Relaxed structures: Zn4STe3

In Zn4STe3, every Zn atom was replaced by Mg, Cd or Hg. Each began in the structure of Zn4STe3, and the atoms and the lattice relaxed within its symmetry.

Zn4STe3 (P3m1), relaxed in PBEsol (Quantum ESPRESSO):
{"group": "P3m1", "cell": {"a": 4.167, "c": 13.671}, "sites": [["S", "1a", 0, 0, 0.4388], ["Te", "1a", 0, 0, 0.9362], ["Te", "1c", "2/3", "1/3", 0.1976], ["Te", "1c", "2/3", "1/3", 0.6749], ["Zn", "1a", 0, 0, 0.2692], ["Zn", "1a", 0, 0, 0.7448], ["Zn", "1c", "2/3", "1/3", 0.0063], ["Zn", "1c", "2/3", "1/3", 0.482]]}

Zn4STe3 (P3m1), relaxed in GAM (VASP):
{"group": "P3m1", "cell": {"a": 4.325, "c": 14.155}, "sites": [["S", "1a", 0, 0, 0.4371], ["Te", "1a", 0, 0, 0.9365], ["Te", "1c", "2/3", "1/3", 0.1979], ["Te", "1c", "2/3", "1/3", 0.6756], ["Zn", "1a", 0, 0, 0.2687], ["Zn", "1a", 0, 0, 0.7443], ["Zn", "1c", "2/3", "1/3", 0.0058], ["Zn", "1c", "2/3", "1/3", 0.4841]]}

Zn4STe3 (P3m1), relaxed in vdW-DF-cx (SIESTA):
{"group": "P3m1", "cell": {"a": 4.195, "c": 13.695}, "sites": [["S", "1a", 0, 0, 0.4397], ["Te", "1a", 0, 0, 0.9363], ["Te", "1c", "2/3", "1/3", 0.1983], ["Te", "1c", "2/3", "1/3", 0.6747], ["Zn", "1a", 0, 0, 0.27], ["Zn", "1a", 0, 0, 0.7441], ["Zn", "1c", "2/3", "1/3", 0.0061], ["Zn", "1c", "2/3", "1/3", 0.4809]]}

Mg4STe3 (P3m1), relaxed in PBEsol (Quantum ESPRESSO):
{"group": "P3m1", "cell": {"a": 4.422, "c": 14.347}, "sites": [["Mg", "1a", 0, 0, 0.273], ["Mg", "1a", 0, 0, 0.7416], ["Mg", "1c", "2/3", "1/3", 0.0069], ["Mg", "1c", "2/3", "1/3", 0.4767], ["S", "1a", 0, 0, 0.442], ["Te", "1a", 0, 0, 0.9365], ["Te", "1c", "2/3", "1/3", 0.2017], ["Te", "1c", "2/3", "1/3", 0.6716]]}

Mg4STe3 (P3m1), relaxed in GAM (VASP):
{"group": "P3m1", "cell": {"a": 4.499, "c": 14.669}, "sites": [["Mg", "1a", 0, 0, 0.2733], ["Mg", "1a", 0, 0, 0.7414], ["Mg", "1c", "2/3", "1/3", 0.0071], ["Mg", "1c", "2/3", "1/3", 0.4785], ["S", "1a", 0, 0, 0.4395], ["Te", "1a", 0, 0, 0.9365], ["Te", "1c", "2/3", "1/3", 0.2018], ["Te", "1c", "2/3", "1/3", 0.6719]]}

Mg4STe3 (P3m1), relaxed in vdW-DF-cx (SIESTA):
{"group": "P3m1", "cell": {"a": 4.462, "c": 14.449}, "sites": [["Mg", "1a", 0, 0, 0.2717], ["Mg", "1a", 0, 0, 0.7419], ["Mg", "1c", "2/3", "1/3", 0.0064], ["Mg", "1c", "2/3", "1/3", 0.4778], ["S", "1a", 0, 0, 0.4418], ["Te", "1a", 0, 0, 0.9368], ["Te", "1c", "2/3", "1/3", 0.2012], ["Te", "1c", "2/3", "1/3", 0.6726]]}

Cd4STe3 (P3m1), relaxed in PBEsol (Quantum ESPRESSO):
{"group": "P3m1", "cell": {"a": 4.48, "c": 14.662}, "sites": [["Cd", "1a", 0, 0, 0.2685], ["Cd", "1a", 0, 0, 0.7445], ["Cd", "1c", "2/3", "1/3", 0.0063], ["Cd", "1c", "2/3", "1/3", 0.4817], ["S", "1a", 0, 0, 0.4408], ["Te", "1a", 0, 0, 0.936], ["Te", "1c", "2/3", "1/3", 0.1977], ["Te", "1c", "2/3", "1/3", 0.6744]]}

Cd4STe3 (P3m1), relaxed in GAM (VASP):
{"group": "P3m1", "cell": {"a": 4.645, "c": 15.208}, "sites": [["Cd", "1a", 0, 0, 0.2681], ["Cd", "1a", 0, 0, 0.744], ["Cd", "1c", "2/3", "1/3", 0.0059], ["Cd", "1c", "2/3", "1/3", 0.4835], ["S", "1a", 0, 0, 0.4393], ["Te", "1a", 0, 0, 0.9361], ["Te", "1c", "2/3", "1/3", 0.1979], ["Te", "1c", "2/3", "1/3", 0.675]]}

Cd4STe3 (P3m1), relaxed in vdW-DF-cx (SIESTA):
{"group": "P3m1", "cell": {"a": 4.472, "c": 14.665}, "sites": [["Cd", "1a", 0, 0, 0.2699], ["Cd", "1a", 0, 0, 0.744], ["Cd", "1c", "2/3", "1/3", 0.0063], ["Cd", "1c", "2/3", "1/3", 0.4812], ["S", "1a", 0, 0, 0.4418], ["Te", "1a", 0, 0, 0.9354], ["Te", "1c", "2/3", "1/3", 0.1976], ["Te", "1c", "2/3", "1/3", 0.6738]]}

Hg4STe3 (P3m1), relaxed in PBEsol (Quantum ESPRESSO):
{"group": "P3m1", "cell": {"a": 4.502, "c": 14.759}, "sites": [["Hg", "1a", 0, 0, 0.2678], ["Hg", "1a", 0, 0, 0.7452], ["Hg", "1c", "2/3", "1/3", 0.0067], ["Hg", "1c", "2/3", "1/3", 0.4822], ["S", "1a", 0, 0, 0.4405], ["Te", "1a", 0, 0, 0.9358], ["Te", "1c", "2/3", "1/3", 0.1968], ["Te", "1c", "2/3", "1/3", 0.675]]}

Hg4STe3 (P3m1), relaxed in GAM (VASP):
{"group": "P3m1", "cell": {"a": 4.696, "c": 15.367}, "sites": [["Hg", "1a", 0, 0, 0.2668], ["Hg", "1a", 0, 0, 0.7446], ["Hg", "1c", "2/3", "1/3", 0.0062], ["Hg", "1c", "2/3", "1/3", 0.4855], ["S", "1a", 0, 0, 0.4384], ["Te", "1a", 0, 0, 0.9358], ["Te", "1c", "2/3", "1/3", 0.1968], ["Te", "1c", "2/3", "1/3", 0.6759]]}

Hg4STe3 (P3m1), relaxed in vdW-DF-cx (SIESTA):
{"group": "P3m1", "cell": {"a": 4.497, "c": 14.518}, "sites": [["Hg", "1a", 0, 0, 0.2669], ["Hg", "1a", 0, 0, 0.7431], ["Hg", "1c", "2/3", "1/3", 0.0053], ["Hg", "1c", "2/3", "1/3", 0.4811], ["S", "1a", 0, 0, 0.4423], ["Te", "1a", 0, 0, 0.9368], ["Te", "1c", "2/3", "1/3", 0.1984], ["Te", "1c", "2/3", "1/3", 0.6761]]}
